Ti4TaMn (C2/m)

The starting structure is a calculated one from the Alexandria database (agm005773622).

r2SCAN: meta-GGA DFT (VASP), gave the structure
PBEsol: plane-wave DFT (GPAW), relaxed for itself
PET-OMat-S: machine-learned potential, relaxed for itself
optPBE-vdW: plane-wave DFT (VASP), at the r2SCAN geometry

Computing times, on virtual CPUs of a shared Intel Xeon server
Method | k-points | One run
r2SCAN (VASP) | 10×10×9 | not given
r2SCAN (GPAW) | 10×10×9 | 8.7 min on 8 CPUs
PBEsol (GPAW) | 10×10×9 | 2.9 min on 8 CPUs
optPBE-vdW (VASP) | 10×10×9 | not given
PET-OMat-S | n/a | under 1 s on 1 CPU
One run is the wall time to compute the 6-atom cell from scratch, at fixed geometry with those k-points, plus any analysis of its bands, orbitals and charges, which differs between methods.

The properties listed below are for a state with no moment on Mn. The formation energy's elemental references include antiferromagnetic fcc Mn. optPBE-vdW is a nonlocal van der Waals functional whose exchange was fitted to molecular dimers. The density of states is a broadened average over interpolated bands, and can be 20% or more from the value at the Fermi level itself.

The crystal is monoclinic (C2/m). Its primitive cell in JSON:
{"lattice_angstrom": [[4.6953, -2.2335, 0.0177], [4.6953, 2.2335, 0.0177], [-3.0328, 0.0, 4.5315]], "species": ["Ti", "Ti", "Ti", "Ti", "Mn", "Ta"], "fractional": [[0.294, 0.294, 0.6526], [0.706, 0.706, 0.3474], [0.3536, 0.3536, 0.1927], [0.6464, 0.6464, 0.8073], [0.0, 0.0, 0.5], [0.0, 0.0, 0.0]]}

At 0 K, PET-OMat-S finds no imaginary vibration in a supercell of 48 atoms.

Property | Method and value
Formation energy (eV/atom) | r2SCAN gives −0.016, PBEsol gives −0.085, PET-OMat-S gives −0.098
Volume per atom (Å³) | r2SCAN gives 15.88, PBEsol gives 15.39, PET-OMat-S gives 15.98
Bulk modulus (GPa) | PET-OMat-S gives 140
Density of states at E_F (states/eV per atom) | r2SCAN gives 0.85, PBEsol gives 0.97, optPBE-vdW gives 0.98

It has no band gap in r2SCAN, and the states at the Fermi level are mainly Ti d.